Relaxed structures from a DFT study of InGaZnO4 (R3m) with Ti on 11.1% of the Zn sites (1.4×10²¹ cm⁻³); crystal with Ga and Zn in separate layers, periodic array of neutral dopants, at the undoped r2SCAN lattice

They can include metastable forms, forms that only their symmetry keeps from distorting, and reference structures, such as a clean host or a free molecule. Many lattices were held, and may come from another functional.

A doped cell (9 Ga, 9 In, 36 O, 1 Ti and 8 Zn atoms, net moment 0.8 μB), relaxed in r2SCAN on the undoped crystal's lattice:
63
Lattice="-4.966 8.6013 0 9.932 0 0 4.966 -0.9557 -8.5883" pbc="T T T"
Zn 8.3 4.785 -8.583
Zn 11.563 4.785 -8.583
Ti 4.965 4.826 -8.486
O 3.355 3.82 -8.077
O 6.577 3.821 -8.075
O 4.967 6.69 -8.111
O 4.966 0.949 -8.041
O 8.28 0.961 -8.032
O 11.584 0.961 -8.033
O 9.932 3.813 -8.037
O 1.659 6.69 -8.035
O 8.273 6.69 -8.035
O 4.965 4.798 -6.247
Ga 4.966 0.955 -6.068
Ga 8.28 0.958 -6.059
Ga 11.584 0.958 -6.058
O 3.308 1.922 -6.107
O 6.623 1.922 -6.107
O 9.932 1.917 -6.069
Ga 9.932 3.821 -6.056
O 1.667 4.767 -6.122
O 8.265 4.768 -6.12
Ga 1.656 6.687 -6.059
Ga 8.276 6.687 -6.059
O 0 7.642 -6.079
O 3.326 7.637 -6.107
O 6.606 7.637 -6.106
Ga 3.299 3.812 -6.019
Ga 6.632 3.812 -6.02
Ga 4.966 6.714 -5.997
O 1.663 0.947 -4.114
O 8.269 0.947 -4.114
O 4.966 0.966 -4.123
O 3.34 3.844 -4.104
O 6.591 3.844 -4.105
O 0 3.856 -4.1
O -1.651 6.675 -4.104
O 1.651 6.675 -4.104
O 4.966 6.657 -4.087
In 9.932 1.91 -3.051
In 0 7.656 -3.058
In 3.314 1.911 -3.04
In 6.618 1.911 -3.04
In 1.661 4.778 -3.02
In 4.966 4.777 -2.958
In 8.27 4.779 -3.021
In 3.308 7.646 -3.021
In 6.624 7.646 -3.02
O 3.319 -0.002 -1.984
O 6.613 -0.002 -1.985
O 9.932 0 -1.981
O 1.656 2.867 -1.987
O 4.966 2.852 -1.97
O 8.275 2.867 -1.988
O 3.297 5.738 -1.953
O 6.636 5.737 -1.953
O 0 5.746 -1.881
Zn 3.269 0.038 -0.029
Zn 6.664 0.038 -0.03
Zn 1.658 2.826 -0.026
Zn 8.273 2.825 -0.027
Zn 4.966 2.862 -0.01
Zn 4.966 8.595 -0.014
